Relaxed structures: GaAl4P3As2

Films of GaAl4P3As2 with (11-20) faces were cut to different thicknesses. Each has the bulk's composition, and bare surfaces. Indices refer to the conventional cell of the ordered crystal (R3m). The in-plane lattice was held at the bulk's, and all atoms relaxed.

The (11-20) surface of GaAl4P3As2 (R3m), 3.9 Å film, relaxed in PBEsol (VASP):
20
Lattice="16.1749 0 0 -0.9525 6.7316 0 0 0 14.9626" pbc="T T F"
As 1.739 3.842 6.192
As 4.619 6.587 6.176
P 15.045 1.133 6.358
P 8.419 2.571 6.365
P 11.258 5.21 6.366
Al -0.353 3.148 7.238
Ga 2.517 5.917 7.195
Al 12.999 0.48 7.256
Al 6.377 1.885 7.259
Al 9.211 4.567 7.267
Al 9.687 1.201 7.696
Al 12.522 3.846 7.706
Al 5.9 5.251 7.704
Al -0.829 6.514 7.724
Ga 2.994 2.551 7.768
P 11.735 1.844 8.597
P 14.568 4.499 8.605
P 7.942 5.936 8.597
As 2.215 0.476 8.771
As 5.096 3.222 8.787

The (11-20) surface of GaAl4P3As2 (R3m), 5.9 Å film, relaxed in PBEsol (VASP):
30
Lattice="16.1749 0 0 -0.9525 6.7316 0 0 0 16.9252" pbc="T T F"
As 1.877 3.65 6.196
As 4.832 6.377 6.204
P 15.165 0.994 6.349
P 8.62 2.386 6.356
P 11.419 5.054 6.357
Ga 2.529 5.9 6.817
Al 12.967 0.503 6.914
Al 6.405 1.895 6.864
Al -0.414 3.182 6.89
Al 9.217 4.565 6.917
Al 15.915 0.148 8.463
As 2.206 0.459 8.463
Al 9.385 1.531 8.463
P 11.761 1.827 8.463
Ga 2.629 2.889 8.463
As 5.099 3.211 8.463
Al 12.196 4.197 8.463
P 14.577 4.5 8.463
Al 5.616 5.629 8.463
P 8 5.891 8.463
Al 12.967 0.503 10.011
Al -0.414 3.182 10.035
Al 9.217 4.565 10.009
Al 6.405 1.895 10.061
Ga 2.529 5.9 10.109
P 15.165 0.994 10.576
P 8.62 2.386 10.569
P 11.419 5.054 10.569
As 1.877 3.65 10.729
As 4.832 6.377 10.721

The (11-20) surface of GaAl4P3As2 (R3m), 7.9 Å film, relaxed in PBEsol (VASP):
40
Lattice="16.1749 0 0 -0.9525 6.7316 0 0 0 18.8879" pbc="T T F"
As 4.825 6.38 6.137
As 1.876 3.648 6.155
P 15.151 0.997 6.355
P 8.636 2.385 6.36
P 11.417 5.058 6.364
Ga 2.573 5.848 6.894
Al 6.455 1.832 6.959
Al -0.352 3.133 7.016
Al 9.261 4.523 7.05
Al 13 0.461 7.053
Ga 2.736 2.805 8.307
Al 5.668 5.544 8.297
Al 15.99 0.074 8.35
Al 9.436 1.467 8.376
Al 12.26 4.133 8.361
As 2.256 0.409 8.499
P 11.793 1.791 8.544
As 5.165 3.154 8.514
P 14.619 4.454 8.528
P 8.024 5.853 8.519
P 11.317 5.156 10.344
P 15.095 1.088 10.36
P 8.5 2.487 10.369
As 1.779 3.775 10.389
As 4.688 6.52 10.373
Al 12.736 0.767 10.527
Al 15.513 3.44 10.538
Al 8.96 4.833 10.512
Al 6.145 2.178 10.591
Ga 2.26 6.17 10.581
Al 9.738 1.157 11.838
Al 12.524 3.827 11.835
Al 5.979 5.198 11.929
Al -0.828 6.499 11.872
Ga 3.049 2.483 11.994
P 11.893 1.692 12.524
P 14.674 4.363 12.533
P 8.159 5.751 12.528
As 2.352 0.282 12.733
As 5.301 3.015 12.751
